Computed properties of AgCu6Ge (P-6m2)

This crystal was derived from PdCu6Ge (P-6m2) by replacing Pd by Ag.

How was it computed?
r2SCAN: meta-GGA DFT (our DFT code), gave the structure
PBEsol: plane-wave DFT (our DFT code), relaxed for itself

Computing times, on virtual CPUs of a shared AMD EPYC server
Method | k-points | One run
r2SCAN (our DFT code) | 8×8×9 | 82 s on 1 CPU
PBEsol (our DFT code) | 8×8×9 | 58 s on 1 CPU
r2SCAN+rVV10 (VASP) | 8×8×9 | not given
r2SCAN-L (VASP) | 8×8×9 | not given
HSE06 (our DFT code) | 7×7×7 | 86 s on 6 CPUs
HISS (our DFT code) | 7×7×7 | 82 s on 6 CPUs
One run is the wall time to compute the 8-atom cell from scratch, at fixed geometry with those k-points, plus any analysis of its bands, orbitals and charges, which differs between methods.

The resistivity is only the part that phonons cause in a perfect, ordered crystal, by the Boltzmann equation with harmonic phonons and no thermal expansion. In tests, half of 74 compounds measured 1.1 to 2 times r2SCAN's value, or 1.2 to 2.1 times PBEsol's, in part from their defects. A quarter measured more, carbides often several times as much, and a few about a third less than was computed. The mean over directions is the inverse of the mean conductivity, and is near a polycrystal's value.

What does the calculation predict?
Formation energy (eV/atom): r2SCAN gives 0.052, PBEsol gives 0.016
Volume per atom (Å³): r2SCAN gives 12.63, PBEsol gives 12.45
Resistivity from phonons at 300 K (mean over directions), in μΩ cm: r2SCAN gives 9.00, PBEsol gives 8.36
Bulk modulus (GPa): PBEsol gives 151

It has no band gap in r2SCAN. It has none in HSE06 or HISS either.

What is known of its stability?
At 0 K, r2SCAN finds no imaginary vibration in a supercell of 96 atoms. In r2SCAN it is unstable against its elements.

Where are the atoms?
data_AgCu6Ge
_symmetry_space_group_name_H-M 'P-6m2'
_symmetry_Int_Tables_number 187
_cell_length_a 5.229
_cell_length_b 5.229
_cell_length_c 4.268
_cell_angle_alpha 90
_cell_angle_beta 90
_cell_angle_gamma 120
loop_
_atom_site_label
_atom_site_fract_x
_atom_site_fract_y
_atom_site_fract_z
Cu1 0.1684 0.3367 0
Cu2 0.0116 0.5058 0.5
Ge1 0 0 0.5
Ag1 0.6667 0.3333 0